Trigonal Sc2MnVO6 from first principles

This crystal was modelled from Sc2TiVO6 (R3) by replacing Ti by Mn.

How was it computed?
The geometry is from r2SCAN (our DFT code, 500 eV cutoff) under symmetry constraints. Values from PBEsol (our DFT code) and the machine-learned potential MACE-MPA-0 follow a separate relaxation.

Computing times, on virtual CPUs of a shared AMD EPYC server
Method | k-points | One run
r2SCAN (our DFT code) | 8×8×8 | 3.7 min on 1 CPU
r2SCAN (VASP) | 8×8×8 | not given
PBEsol (our DFT code) | 8×8×8 | 1.9 min on 1 CPU
r2SCAN+rVV10 (our DFT code) | 8×8×8 | 2.8 min on 1 CPU
HSE06 (VASP) | 5×5×5 | not given
MACE-MPA-0 | n/a | under 1 s on 1 CPU
PBEsol+DMFT (w2dynamics) | 8×8×8 | not given
One run is the wall time to compute the 10-atom cell from scratch, at fixed geometry with those k-points, plus any analysis of its bands, orbitals and charges, which differs between methods. DMFT's k-points and times are for primitive cells, which can have fewer atoms, and one run covers its bands and all the iterations of its loop.

The formation energy's elemental references include antiferromagnetic fcc Mn. Bulk Sc2MnVO6 was computed with parallel spins. At its relaxed geometry under PBEsol, the lower of two antiparallel starts ends about 35 meV per magnetic atom higher, and no other order was tried.

Where are the atoms?
The crystal is trigonal (R3). Its primitive cell in extended XYZ format, in Å:
10
Lattice="2.6066 1.5049 4.6368 -2.6066 1.5049 4.6368 0 -3.0098 4.6368" pbc="T T T"
O -0.793 -1.303 5.476
O -0.732 1.338 5.476
O 1.525 -0.035 5.476
O 0.919 1.668 7.862
O 0.986 -1.63 7.862
O -1.904 -0.039 7.862
Sc 0 0 0.046
Sc 0 0 7.006
Mn 0 0 11.003
V 0 0 4.128

What does the calculation predict?
Formation energy (eV/atom): r2SCAN gives −3.090, PBEsol gives −2.788
Spin moment per atom (μB): r2SCAN gives 0.60, PBEsol gives 0.60
Volume per atom (Å³): r2SCAN gives 10.91, PBEsol gives 10.68, MACE-MPA-0 gives 11.72

It has no band gap in r2SCAN. The hybrid HSE06 in our DFT code has no result, as its electronic state failed the program's own checks. Dynamical mean-field theory (PBEsol+DMFT in w2dynamics; U = 6.8 eV and J = 0.76 eV on Mn d; U = 5.8 eV and J = 0.64 eV on V d; a static U of 8 eV on O p) describes the paramagnet at 600 K. Such results depend on U and J, and a gap is typically 0.6 eV off. The paramagnet is an insulator, whose states are 80% Mn and V d just below the gap and 84% just above. It has a gap of about 0.5 eV and unscreened d moments of up to 4.7 μB.

What is known of its stability?
At 0 K, MACE-MPA-0 finds it unstable against strain.